Relaxed structures: MgCu2SnTe4

One point defect at a time was put into MgCu2SnTe4: Cu vacancy; Sn vacancy; Te-on-Sn antisite. The perfect cell has 32 atoms. Its lattice was held, and the atoms relaxed.

A neutral Cu vacancy in MgCu2SnTe4 (P-42m), 32-atom cell, relaxed in r2SCAN:
{"group": "I222", "cell": {"a": 12.392, "b": 12.441, "c": 12.441}, "sites": [["Cu", "2b", 0, 0.5, 0.5], ["Cu", "2c", 0, 0, 0.5], ["Cu", "2d", 0, 0.5, 0], ["Cu", "8k", 0.0044, 0.2494, 0.7517], ["Mg", "8k", 0.2472, 0.0041, 0.753], ["Sn", "8k", 0.2491, 0.2504, 0.9965], ["Te", "8k", 0.1079, 0.1231, 0.8791], ["Te", "8k", 0.1088, 0.123, 0.3718], ["Te", "8k", 0.1106, 0.3766, 0.1267], ["Te", "8k", 0.1117, 0.3763, 0.6258]]}

A neutral Cu vacancy in MgCu2SnTe4 (P-42m), 32-atom cell, relaxed in PBEsol:
{"group": "I222", "cell": {"a": 12.315, "b": 12.34, "c": 12.34}, "sites": [["Cu", "2b", 0, 0.5, 0.5], ["Cu", "2c", 0, 0, 0.5], ["Cu", "2d", 0, 0.5, 0], ["Cu", "8k", 0.005, 0.2487, 0.7523], ["Mg", "8k", 0.2462, 0.0049, 0.7533], ["Sn", "8k", 0.2483, 0.2496, 0.9965], ["Te", "8k", 0.103, 0.1203, 0.8812], ["Te", "8k", 0.107, 0.1232, 0.3716], ["Te", "8k", 0.1084, 0.3769, 0.1274], ["Te", "8k", 0.1099, 0.3767, 0.6267]]}

A neutral Sn vacancy in MgCu2SnTe4 (P-42m), 32-atom cell, relaxed in r2SCAN:
{"group": "I-42m", "cell": {"a": 12.441, "c": 12.392}, "sites": [["Cu", "16j", 0.0039, 0.2464, 0.7496], ["Mg", "8i", 0.2416, 0.2416, 0.5035], ["Sn", "2a", 0, 0, 0], ["Sn", "4c", 0, 0.5, 0], ["Te", "8i", 0.1194, 0.1194, 0.6402], ["Te", "8i", 0.1288, 0.1288, 0.1374], ["Te", "16j", 0.126, 0.3723, 0.3587]]}

A neutral Sn vacancy in MgCu2SnTe4 (P-42m), 32-atom cell, relaxed in PBEsol:
{"group": "I-42m", "cell": {"a": 12.34, "c": 12.315}, "sites": [["Cu", "16j", 0.0027, 0.2461, 0.7499], ["Mg", "8i", 0.2379, 0.2379, 0.5042], ["Sn", "2a", 0, 0, 0], ["Sn", "4c", 0, 0.5, 0], ["Te", "8i", 0.1134, 0.1134, 0.6407], ["Te", "8i", 0.1307, 0.1307, 0.1382], ["Te", "16j", 0.127, 0.3718, 0.3565]]}

A neutral Te-on-Sn antisite in MgCu2SnTe4 (P-42m), 32-atom cell, relaxed in r2SCAN:
{"group": "I-42m", "cell": {"a": 12.441, "c": 12.392}, "sites": [["Cu", "16j", 0.0005, 0.2513, 0.7536], ["Mg", "8i", 0.249, 0.249, 0.5003], ["Sn", "2a", 0, 0, 0], ["Sn", "4c", 0, 0.5, 0], ["Te", "2b", 0, 0, 0.5], ["Te", "8i", 0.1272, 0.1272, 0.1385], ["Te", "8i", 0.1319, 0.1319, 0.6502], ["Te", "16j", 0.1251, 0.3722, 0.3606]]}

A neutral Te-on-Sn antisite in MgCu2SnTe4 (P-42m), 32-atom cell, relaxed in PBEsol:
{"group": "I-42m", "cell": {"a": 12.34, "c": 12.315}, "sites": [["Cu", "16j", 0.0003, 0.2513, 0.2462], ["Mg", "8i", 0.2482, 0.2482, 0.5], ["Sn", "2a", 0, 0, 0], ["Sn", "4c", 0, 0.5, 0], ["Te", "2b", 0, 0, 0.5], ["Te", "8i", 0.128, 0.128, 0.1399], ["Te", "8i", 0.1314, 0.1314, 0.6519], ["Te", "16j", 0.1258, 0.3719, 0.3584]]}
